Crystal record: CdFe2O4 (I41/amd)

The starting structure is Materials Project mp-21333.

PBEsol: plane-wave DFT (VASP), gave the structure
PBEsol+U: plane-wave DFT (Quantum ESPRESSO; U = 4.5 eV on Fe 3d with atomic projectors), at the PBEsol geometry
r2SCAN: meta-GGA DFT (VASP), at the PBEsol geometry

Computing times, on virtual CPUs of a shared server
Method | k-points | One run
PBEsol (VASP) | 6×6×6 | not given
PBEsol+U (Quantum ESPRESSO) | 6×6×6 | 3.9 min on 12 CPUs
r2SCAN (VASP) | 6×6×6 | not given
HSE06 (VASP) | 3×3×3 | not given
One run is the wall time to compute the 14-atom cell from scratch, at fixed geometry with those k-points, plus any analysis of its bands, orbitals and charges, which differs between methods.

Bulk CdFe2O4 was computed with one antiparallel order, which can lower its symmetry. At its relaxed geometry under PBEsol, the parallel order ends about 185 meV per magnetic atom higher, and no other order was tried.

Property | Method and value
Band gap (eV) | PBEsol gives 0.00, PBEsol+U gives 1.48, r2SCAN gives 0.84
Formation energy (eV/atom) | PBEsol gives −1.175
Volume per atom (Å³) | PBEsol gives 11.58
Harmonic-mean hole mass (m_e) | r2SCAN gives 1.19

It has no band gap in PBEsol.

A sample of this composition has been made, with a cell that fits Fd-3m (Arean et al., 1988).

The machine-learned potential MACE-MPA-0 relaxes the crystal into a higher symmetry, or very nearly so.

The crystal is tetragonal (I41/amd). Its primitive cell in extended XYZ format, in Å:
14
Lattice="-3.0125 -3.0125 -4.4658 3.0125 3.0125 -4.4658 3.0125 -3.0125 4.4658" pbc="T T T"
O 1.719 0 -1.294
O 1.719 -3.013 -0.939
O 3.013 -1.719 0.939
O 0 -1.294 -3.527
O 3.013 -1.294 -3.172
O 3.013 1.294 -3.172
O 1.294 0 -5.405
O 4.306 0 -1.294
Fe 0 -1.506 -5.582
Fe 3.013 -1.506 -1.116
Fe 1.506 0 -3.349
Fe 1.506 -3.013 1.116
Cd 0 -3.013 -2.233
Cd 0 0 -8.932

Cd has 4 O at 2.15 Å; Fe has 6 O at 1.99 to 2.07 Å.